Relaxed structures: YbBr2

Films of YbBr2 were cut with (001), (010) or (110) faces. Each has the bulk's composition, and bare surfaces. The in-plane lattice was held at the bulk's, and all atoms relaxed.

YbBr2 (Pbca), relaxed in HSE06:
{"group": "Pbca", "cell": {"a": 7.163, "b": 14.011, "c": 7.389}, "sites": [["Br", "8c", 0.0024, 0.5288, 0.2364], ["Br", "8c", 0.1452, 0.2072, 0.8835], ["Yb", "8c", 0.2285, 0.6122, 0.5468]]}

YbBr2 (Pbca), relaxed in PBEsol:
{"group": "Pbca", "cell": {"a": 6.953, "b": 13.467, "c": 7.23}, "sites": [["Br", "8c", 0.0061, 0.5334, 0.2321], ["Br", "8c", 0.1563, 0.2045, 0.8906], ["Yb", "8c", 0.2246, 0.6098, 0.5516]]}

YbBr2 (Pbca), relaxed in r2SCAN:
{"group": "Pbca", "cell": {"a": 7.06, "b": 13.71, "c": 7.315}, "sites": [["Br", "8c", 0.0053, 0.5321, 0.2338], ["Br", "8c", 0.1544, 0.2057, 0.8881], ["Yb", "8c", 0.2252, 0.6107, 0.5501]]}

The (010) surface of YbBr2 (Pbca), 13.5 Å film, relaxed in HSE06:
24
Lattice="7.3892 0 0 0 7.1611 0 0 0 25.2458" pbc="T T F"
Br 2.966 0.006 5.438
Br 0.728 3.586 5.438
Yb 1.847 1.794 7.238
Yb 1.847 5.375 7.238
Br 6.881 0.001 7.671
Br 4.203 3.582 7.671
Br 3.195 0.006 9.374
Br 0.5 3.587 9.374
Yb 5.553 1.785 9.811
Yb 5.531 5.365 9.811
Br 4.391 3.569 11.594
Br 6.693 7.149 11.594
Br 0.696 3.569 13.651
Br 2.998 7.149 13.651
Yb 1.859 1.785 15.434
Yb 1.836 5.365 15.434
Br 6.89 0.006 15.872
Br 4.194 3.587 15.872
Br 3.186 0.001 17.575
Br 0.509 3.582 17.575
Yb 5.542 1.794 18.007
Yb 5.542 5.375 18.007
Br 6.661 0.006 19.807
Br 4.423 3.586 19.807

The (010) surface of YbBr2 (Pbca), 13.5 Å film, relaxed in PBEsol:
24
Lattice="7.2268 0 0 0 6.9537 0 0 0 25.2458" pbc="T T F"
Br 0.685 3.476 5.707
Br 2.928 6.952 5.707
Yb 1.806 1.738 7.492
Yb 1.807 5.215 7.492
Br 6.706 0 7.78
Br 4.134 3.476 7.78
Br 3.098 0 9.555
Br 0.515 3.477 9.555
Yb 5.418 1.739 9.849
Yb 5.422 5.216 9.849
Br 6.573 0.002 11.621
Br 4.267 3.479 11.621
Br 2.96 0.002 13.625
Br 0.654 3.479 13.625
Yb 1.805 1.739 15.397
Yb 1.808 5.216 15.397
Br 6.712 0 15.691
Br 4.128 3.477 15.691
Br 3.093 0 17.466
Br 0.52 3.476 17.466
Yb 5.419 1.738 17.754
Yb 5.421 5.215 17.754
Br 4.298 3.476 19.539
Br 6.542 6.952 19.539

The (010) surface of YbBr2 (Pbca), 13.5 Å film, relaxed in r2SCAN:
24
Lattice="7.3147 0 0 0 7.0576 0 0 0 25.2458" pbc="T T F"
Br 2.956 0.003 5.644
Br 0.701 3.531 5.644
Yb 1.826 1.765 7.436
Yb 1.831 5.294 7.436
Br 4.176 3.528 7.767
Br 6.796 7.056 7.767
Br 3.145 0.002 9.525
Br 0.512 3.531 9.525
Yb 5.489 1.763 9.862
Yb 5.483 5.292 9.862
Br 4.324 3.526 11.639
Br 6.648 7.055 11.639
Br 0.666 3.526 13.607
Br 2.991 7.055 13.607
Yb 1.831 1.763 15.384
Yb 1.826 5.292 15.384
Br 6.802 0.002 15.721
Br 4.17 3.531 15.721
Br 0.519 3.528 17.479
Br 3.139 7.056 17.479
Yb 5.483 1.765 17.81
Yb 5.489 5.294 17.81
Br 6.614 0.003 19.602
Br 4.358 3.531 19.602
